Relaxed structures: Sr5Si4

Films of Sr5Si4 with (010) faces were cut to different thicknesses. Each has the bulk's composition, and bare surfaces. The in-plane lattice was held at the bulk's, and all atoms relaxed.

Sr5Si4 (C2/m), relaxed in PBEsol:
{"group": "C2/m", "cell": {"a": 11.209, "b": 4.785, "c": 10.294, "beta": 112.13}, "sites": [["Si", "4i", 0.0472, 0.5, 0.8196], ["Si", "4i", 0.0984, 0.5, 0.6082], ["Sr", "2a", 0, 0, 0], ["Sr", "4i", 0.1054, 0, 0.3987], ["Sr", "4i", 0.2429, 0, 0.8234]]}

Sr5Si4 (C2/m), relaxed in r2SCAN+D3(BJ)-ATM:
{"group": "C2/m", "cell": {"a": 11.211, "b": 4.837, "c": 10.384, "beta": 112.1}, "sites": [["Si", "4i", 0.0479, 0.5, 0.8195], ["Si", "4i", 0.0991, 0.5, 0.6086], ["Sr", "2a", 0, 0, 0], ["Sr", "4i", 0.1046, 0, 0.3992], ["Sr", "4i", 0.2424, 0, 0.8223]]}

The (010) surface of Sr5Si4 (C2/m), 4.8 Å film, relaxed in r2SCAN:
18
Lattice="10.4369 0.042 0 -4.2386 10.477 0 0 0 15.3924" pbc="T T F"
Sr -2.119 5.238 5.163
Sr 4.843 3.152 6.065
Sr 1.355 7.367 6.065
Sr 0.431 1.97 6.63
Sr 5.768 8.549 6.63
Si 2.302 4.413 7.355
Si -0.008 4.928 7.448
Si 6.206 5.591 7.448
Si 3.897 6.106 7.355
Si 8.325 0.353 7.945
Si -2.127 10.166 7.945
Si 6.016 0.867 8.038
Si 0.182 9.652 8.038
Sr 7.887 3.311 8.762
Sr -1.689 7.208 8.762
Sr 3.474 2.128 9.328
Sr 2.724 8.391 9.328
Sr 0 0 10.229

The (010) surface of Sr5Si4 (C2/m), 4.8 Å film, relaxed in PBEsol:
18
Lattice="10.294 0.0003 0 -4.222 10.3837 0 0 0 15.3924" pbc="T T F"
Sr -2.111 5.192 5.261
Sr 4.753 3.119 6.095
Sr 1.319 7.265 6.095
Sr 0.407 1.966 6.614
Sr 5.665 8.418 6.614
Si 2.248 4.341 7.383
Si 3.824 6.043 7.383
Si -0.046 4.88 7.523
Si 6.118 5.504 7.523
Si 8.229 0.312 7.87
Si -2.157 10.072 7.87
Si 5.935 0.852 8.01
Si 0.137 9.532 8.01
Sr 7.776 3.226 8.778
Sr -1.704 7.158 8.778
Sr 3.43 2.073 9.297
Sr 2.642 8.311 9.297
Sr 0 0 10.132

The (010) surface of Sr5Si4 (C2/m), 7.2 Å film, relaxed in r2SCAN:
27
Lattice="10.4369 0.042 0 -4.2386 10.477 0 0 0 17.7848" pbc="T T F"
Sr -2.119 5.238 6.241
Sr 0.658 2.396 6.302
Sr 5.54 8.123 6.302
Si 8.265 0.627 6.642
Sr 4.608 4.044 6.554
Sr 1.59 6.475 6.554
Si -2.066 9.892 6.642
Si 5.957 0.998 6.703
Si 0.242 9.521 6.703
Sr 0 0 8.892
Sr 3.633 1.218 8.892
Sr 7.586 2.723 8.892
Si 2.342 4.215 8.892
Si -0.044 4.696 8.892
Si 6.243 5.823 8.892
Si 3.856 6.304 8.892
Sr -1.387 7.796 8.892
Sr 2.565 9.301 8.892
Si 8.265 0.627 11.143
Si 5.957 0.998 11.081
Si 0.242 9.521 11.081
Si -2.066 9.892 11.143
Sr 4.608 4.044 11.231
Sr 1.59 6.475 11.231
Sr 0.658 2.396 11.483
Sr -2.119 5.238 11.544
Sr 5.54 8.123 11.483

The (010) surface of Sr5Si4 (C2/m), 7.2 Å film, relaxed in PBEsol:
27
Lattice="10.294 0.0003 0 -4.222 10.3837 0 0 0 17.7848" pbc="T T F"
Sr -2.111 5.192 6.302
Sr 0.646 2.394 6.399
Sr 5.425 7.99 6.399
Sr 4.529 3.97 6.608
Sr 1.543 6.414 6.608
Si 8.171 0.604 6.659
Si 5.87 0.976 6.733
Si 0.202 9.408 6.733
Si -2.099 9.78 6.659
Sr 0 0 8.892
Sr 3.568 1.186 8.892
Sr 7.481 2.665 8.892
Si 2.279 4.154 8.892
Si -0.088 4.678 8.892
Si 6.16 5.706 8.892
Si 3.793 6.23 8.892
Sr -1.409 7.719 8.892
Sr 2.504 9.198 8.892
Si 8.171 0.604 11.126
Si 5.87 0.976 11.051
Si 0.202 9.408 11.051
Si -2.099 9.78 11.126
Sr 4.529 3.97 11.177
Sr 1.543 6.414 11.177
Sr 0.646 2.394 11.386
Sr 5.425 7.99 11.386
Sr -2.111 5.192 11.483

The (010) surface of Sr5Si4 (C2/m), 9.6 Å film, relaxed in r2SCAN:
36
Lattice="10.4369 0.042 0 -4.2386 10.477 0 0 0 20.1772" pbc="T T F"
Sr -2.119 5.238 6.187
Sr 0.641 2.343 6.278
Sr 5.557 8.176 6.278
Sr 4.608 3.94 6.429
Sr 1.591 6.579 6.429
Si 8.296 0.533 6.76
Si 5.957 0.944 6.758
Si 0.241 9.575 6.758
Si -2.098 9.986 6.76
Si -0.041 4.701 8.637
Si 6.239 5.818 8.637
Si 2.362 4.206 8.66
Si 3.837 6.313 8.66
Sr 7.582 2.606 8.928
Sr -1.383 7.913 8.928
Sr 0 0 8.995
Sr 3.681 1.117 9.11
Sr 2.517 9.402 9.11
Sr 4.636 4.163 11.067
Sr 1.562 6.356 11.067
Sr 0.736 2.674 11.249
Sr -2.119 5.238 11.182
Sr 5.462 7.845 11.249
Si 8.358 0.58 11.54
Si 5.956 1.075 11.517
Si 0.242 9.444 11.517
Si -2.16 9.939 11.54
Si 2.36 4.336 13.419
Si 0.022 4.747 13.417
Si 6.177 5.772 13.417
Si 3.838 6.183 13.419
Sr 3.71 1.341 13.749
Sr 2.488 9.178 13.749
Sr 7.677 2.937 13.899
Sr -1.478 7.582 13.899
Sr 0 0 13.99

The (010) surface of Sr5Si4 (C2/m), 9.6 Å film, relaxed in PBEsol:
36
Lattice="10.294 0.0003 0 -4.222 10.3837 0 0 0 20.1772" pbc="T T F"
Sr -2.111 5.192 6.255
Sr 0.633 2.342 6.379
Sr 5.439 8.042 6.379
Sr 4.53 3.884 6.501
Sr 1.542 6.5 6.501
Si 8.198 0.514 6.787
Si 5.878 0.93 6.795
Si 0.194 9.454 6.795
Si -2.126 9.87 6.787
Si 2.305 4.148 8.69
Si -0.079 4.665 8.667
Si 6.151 5.719 8.667
Si 3.767 6.236 8.69
Sr 0 0 9.001
Sr 7.476 2.565 8.957
Sr -1.404 7.819 8.957
Sr 3.627 1.101 9.112
Sr 2.445 9.283 9.112
Sr 4.556 4.091 11.065
Sr 1.516 6.293 11.065
Sr 0.707 2.627 11.22
Sr -2.111 5.192 11.176
Sr 5.365 7.757 11.22
Si 8.262 0.527 11.51
Si 5.878 1.045 11.487
Si 0.194 9.339 11.487
Si -2.19 9.857 11.51
Si 2.305 4.262 13.382
Si -0.015 4.678 13.391
Si 6.087 5.706 13.391
Si 3.767 6.122 13.382
Sr 3.653 1.308 13.676
Sr 2.419 9.076 13.676
Sr 7.55 2.85 13.798
Sr -1.479 7.534 13.798
Sr 0 0 13.922

The (010) surface of Sr5Si4 (C2/m), 9.6 Å film, relaxed in r2SCAN+D3(BJ)-ATM:
36
Lattice="10.3837 0.0215 0 -4.2372 10.3792 0 0 0 20.1772" pbc="T T F"
Sr -2.119 5.19 6.183
Sr 0.637 2.32 6.271
Sr 5.51 8.081 6.271
Sr 4.572 3.893 6.43
Sr 1.575 6.507 6.43
Si 8.259 0.526 6.755
Si 5.927 0.933 6.756
Si 0.22 9.468 6.756
Si -2.112 9.874 6.755
Si -0.056 4.643 8.645
Si 6.203 5.757 8.645
Si 2.339 4.151 8.667
Si 3.807 6.25 8.667
Sr 7.543 2.582 8.93
Sr -1.396 7.819 8.93
Sr 0 0 8.987
Sr 3.66 1.098 9.11
Sr 2.486 9.303 9.11
Sr 4.605 4.113 11.068
Sr 1.542 6.288 11.068
Sr 0.722 2.629 11.247
Sr -2.119 5.19 11.19
Sr 5.424 7.771 11.247
Si 8.321 0.568 11.532
Si 5.926 1.06 11.51
Si 0.221 9.341 11.51
Si -2.175 9.833 11.532
Si 2.338 4.279 13.421
Si 0.007 4.685 13.423
Si 6.14 5.716 13.423
Si 3.808 6.122 13.421
Sr 3.693 1.318 13.748
Sr 2.453 9.083 13.748
Sr 7.628 2.892 13.906
Sr -1.482 7.509 13.906
Sr 0 0 13.995
